Relaxed structures: Li2HfO3

Films of Li2HfO3 with (010) faces were cut to different thicknesses. Each has the bulk's composition, and bare surfaces. The in-plane lattice was held at the bulk's, and all atoms relaxed.

The (010) surface of Li2HfO3 (C2/c), 4.5 Å film, relaxed in PBEsol (Quantum ESPRESSO):
12
Lattice="5.3219 -0.0024 0 -1.9976 4.9345 0 0 0 16.1159" pbc="T T F"
O -0.258 1.071 6.454
Li 2.993 2.465 6.501
O 0.921 3.862 6.454
Hf 1.33 -0.001 6.771
Li 3.991 -0.002 8.06
O 2.162 1.232 8.058
Li 0.332 2.467 8.056
O -1.498 3.701 8.058
Hf 2.993 2.465 9.345
Li 1.33 -0.001 9.615
O 4.581 1.394 9.661
O 1.404 3.537 9.661

The (010) surface of Li2HfO3 (C2/c), 8.9 Å film, relaxed in PBEsol (Quantum ESPRESSO):
24
Lattice="5.3219 -0.0024 0 -1.9976 4.9345 0 0 0 20.5836" pbc="T T F"
O -0.25 1.07 6.398
O 0.913 3.864 6.398
Li 2.993 2.465 6.575
Hf 1.33 -0.001 6.781
Li 3.991 -0.002 7.601
Li 0.332 2.467 7.586
O 2.219 1.289 7.952
O 3.766 3.642 7.952
Hf 2.993 2.465 9.512
Li 1.33 -0.001 9.74
O 4.714 1.325 9.674
O 1.272 3.606 9.674
Li 3.991 -0.002 10.844
O 2.053 1.326 10.909
O -1.389 3.607 10.909
Hf 0.332 2.467 11.072
O -0.442 1.29 12.632
O 1.105 3.643 12.632
Li 1.33 -0.001 12.983
Li 2.993 2.465 12.998
Hf 3.991 -0.002 13.802
Li 0.332 2.467 14.008
O 2.411 1.068 14.186
O 3.574 3.862 14.186

The (010) surface of Li2HfO3 (C2/c), 13.4 Å film, relaxed in PBEsol (Quantum ESPRESSO):
36
Lattice="5.3219 -0.0024 0 -1.9976 4.9345 0 0 0 25.0514" pbc="T T F"
O -0.251 1.071 6.416
O 0.915 3.862 6.416
Li 2.993 2.465 6.584
Hf 1.33 -0.001 6.786
Li 0.332 2.467 7.643
Li 3.991 -0.002 7.654
O 2.215 1.281 7.972
O 3.77 3.65 7.972
Hf 2.993 2.465 9.501
O 4.709 1.342 9.645
O 1.277 3.589 9.645
Li 1.33 -0.001 9.704
Li 3.991 -0.002 10.941
O 2.062 1.318 10.95
O -1.398 3.616 10.95
Hf 0.332 2.467 11.096
Li 1.33 -0.001 12.455
O -0.499 1.234 12.526
O 1.163 3.7 12.526
Li 2.993 2.465 12.597
Hf 3.991 -0.002 13.956
O 2.262 1.147 14.101
Li 0.332 2.467 14.11
O 3.724 3.784 14.101
Li 2.993 2.465 15.347
O -0.386 1.123 15.406
O 1.049 3.81 15.406
Hf 1.33 -0.001 15.551
O 2.108 1.184 17.079
O -1.445 3.749 17.079
Li 3.991 -0.002 17.409
Li 0.332 2.467 17.397
Hf 2.993 2.465 18.266
Li 1.33 -0.001 18.468
O 4.575 1.393 18.636
O 1.411 3.537 18.636
